Relaxed structures: MgMoO4

In MgMoO4, one Mg atom in 4 (site 1 of 2) was replaced by Cu, Ag or In. All runs used one cell of 24 atoms, in which the atoms and the lattice relaxed.

MgMoO4 (C2/m), relaxed in r2SCAN:
{"group": "C2/m", "cell": {"a": 10.289, "b": 9.277, "c": 7.041, "beta": 107.12}, "sites": [["Mg", "4g", 0, 0.1792, 0], ["Mg", "4i", 0.2009, 0, 0.3578], ["Mo", "4h", 0, 0.2497, 0.5], ["Mo", "4i", 0.2302, 0.5, 0.095], ["O", "4i", 0.1407, 0, 0.0392], ["O", "4i", 0.1995, 0, 0.6453], ["O", "8j", 0.0417, 0.1527, 0.3037], ["O", "8j", 0.1343, 0.3441, 0.0282], ["O", "8j", 0.1419, 0.3555, 0.6084]]}

Cu substituting for Mg (site 1 of 2) in MgMoO4 (C2/m), 1 in 4, spin-polarized, relaxed in r2SCAN:
24
Lattice="5.1423 -4.6573 -0.0567 5.1423 4.6573 -0.0567 -2.0252 0 6.6801" pbc="T T T"
Cu 5.142 -2.995 -0.057
Mg 5.142 2.974 -0.057
O 6.487 1.471 0.103
O 6.446 -1.402 0.213
O 1.383 -0.063 0.256
Mo 7.334 0.033 0.585
O 4.953 -3.221 1.87
O 4.954 3.215 1.978
Mg 1.339 -0.012 2.341
O 7.585 0.119 2.334
O 2.893 -1.388 2.612
O 2.89 1.31 2.561
Mo 4.13 -2.395 3.283
Mo 4.13 2.292 3.283
O 5.367 -1.388 3.954
O 5.369 1.31 4.006
Mg 6.92 -0.012 4.226
O 0.674 0.119 4.232
O 3.305 3.215 4.589
O 3.306 -3.221 4.696
Mo 0.925 0.033 5.982
O 6.877 -0.063 6.311
O 1.813 -1.402 6.353
O 1.772 1.471 6.464

Cu substituting for Mg (site 1 of 2) in MgMoO4 (C2/m), 1 in 4, spin-polarized, relaxed in PBEsol:
24
Lattice="5.1409 -4.6495 -0.0622 5.1409 4.6495 -0.0622 -2.0317 0 6.686" pbc="T T T"
Cu 5.141 -2.981 -0.062
Mg 5.141 2.968 -0.062
O 6.486 1.464 0.09
O 6.441 -1.402 0.232
O 1.38 -0.063 0.249
Mo 7.339 0.034 0.586
O 4.953 -3.217 1.856
O 4.954 3.209 1.974
Mg 1.339 -0.011 2.336
O 7.599 0.142 2.337
O 2.894 -1.392 2.609
O 2.892 1.304 2.554
Mo 4.125 -2.411 3.281
Mo 4.125 2.29 3.281
O 5.356 -1.392 3.953
O 5.358 1.304 4.008
Mg 6.911 -0.011 4.225
O 0.651 0.142 4.224
O 3.296 3.209 4.587
O 3.297 -3.217 4.706
Mo 0.911 0.034 5.975
O 1.809 -1.402 6.329
O 6.871 -0.063 6.312
O 1.764 1.464 6.471

Ag substituting for Mg (site 1 of 2) in MgMoO4 (C2/m), 1 in 4, spin-polarized, relaxed in r2SCAN:
24
Lattice="5.1198 -4.8009 0.0115 5.1198 4.8009 0.0115 -1.927 0 6.7742" pbc="T T T"
Ag 5.12 -3.111 0.011
Mg 5.12 3.037 0.011
O 6.513 1.571 0.224
O 1.421 -0.174 0.292
O 6.326 -1.271 0.501
Mo 7.308 0.109 0.753
O 5.018 -3.376 2.081
O 4.968 3.269 2.112
Mg 1.394 -0.073 2.411
O 7.597 0.207 2.494
O 2.951 -1.452 2.669
O 2.928 1.31 2.661
Mo 4.156 -2.467 3.399
Mo 4.156 2.302 3.399
O 5.362 -1.452 4.128
O 5.384 1.31 4.136
O 0.716 0.207 4.303
Mg 6.919 -0.073 4.386
O 3.294 -3.376 4.716
O 3.345 3.269 4.685
Mo 1.005 0.109 6.045
O 1.986 -1.271 6.296
O 6.892 -0.174 6.505
O 1.8 1.571 6.573

Ag substituting for Mg (site 1 of 2) in MgMoO4 (C2/m), 1 in 4, spin-polarized, relaxed in PBEsol:
24
Lattice="5.1241 -4.7904 0.0036 5.1241 4.7904 0.0036 -1.9391 0 6.7756" pbc="T T T"
Ag 5.124 -3.101 0.004
Mg 5.124 3.032 0.004
O 6.516 1.564 0.205
O 1.417 -0.17 0.289
O 6.337 -1.274 0.486
Mo 7.32 0.109 0.74
O 5.018 -3.37 2.063
O 4.971 3.263 2.104
Mg 1.392 -0.071 2.408
O 7.607 0.218 2.483
O 2.95 -1.452 2.668
O 2.93 1.305 2.652
Mo 4.155 -2.474 3.391
Mo 4.155 2.3 3.391
O 5.359 -1.452 4.115
O 5.38 1.305 4.13
O 0.702 0.218 4.299
Mg 6.917 -0.071 4.374
O 3.291 -3.37 4.72
O 3.338 3.263 4.679
Mo 0.989 0.109 6.043
O 1.972 -1.274 6.297
O 6.892 -0.17 6.494
O 1.793 1.564 6.577

In substituting for Mg (site 1 of 2) in MgMoO4 (C2/m), 1 in 4, spin-polarized, relaxed in r2SCAN:
24
Lattice="5.1754 -4.7103 -0.0658 5.1754 4.7103 -0.0658 -2.0493 0 6.8255" pbc="T T T"
In 5.175 -3.008 -0.066
Mg 5.175 3.011 -0.066
O 6.565 -1.446 0.103
O 6.523 1.506 0.113
O 1.389 -0.002 0.274
Mo 7.363 0.051 0.565
O 5.037 -3.301 2.019
O 4.972 3.26 2.009
O 7.561 0.026 2.313
Mg 1.372 -0.038 2.455
O 2.88 -1.402 2.629
O 2.91 1.355 2.64
Mo 4.151 -2.372 3.347
Mo 4.151 2.353 3.347
O 5.422 -1.402 4.065
O 5.392 1.355 4.054
Mg 6.929 -0.038 4.239
O 0.741 0.026 4.381
O 3.264 -3.301 4.675
O 3.329 3.26 4.685
Mo 0.938 0.051 6.129
O 6.912 -0.002 6.42
O 1.737 -1.446 6.591
O 1.778 1.506 6.581

In substituting for Mg (site 1 of 2) in MgMoO4 (C2/m), 1 in 4, spin-polarized, relaxed in PBEsol:
24
Lattice="5.1906 -4.7117 -0.0521 5.1906 4.7117 -0.0521 -2.0372 0 6.8236" pbc="T T T"
In 5.191 -3 -0.052
Mg 5.191 3.011 -0.052
O 6.577 -1.43 0.094
O 6.536 1.5 0.126
O 1.392 0.001 0.273
Mo 7.389 0.052 0.582
O 5.056 -3.308 2.05
O 5.002 3.262 2.022
O 7.593 -0.001 2.329
Mg 1.388 -0.039 2.462
O 2.913 -1.394 2.631
O 2.931 1.357 2.653
Mo 4.172 -2.369 3.36
Mo 4.172 2.36 3.36
O 5.431 -1.394 4.089
O 5.413 1.357 4.067
Mg 6.956 -0.039 4.258
O 0.751 -0.001 4.391
O 3.287 -3.308 4.67
O 3.342 3.262 4.698
Mo 0.955 0.052 6.138
O 6.952 0.001 6.447
O 1.767 -1.43 6.625
O 1.807 1.5 6.594
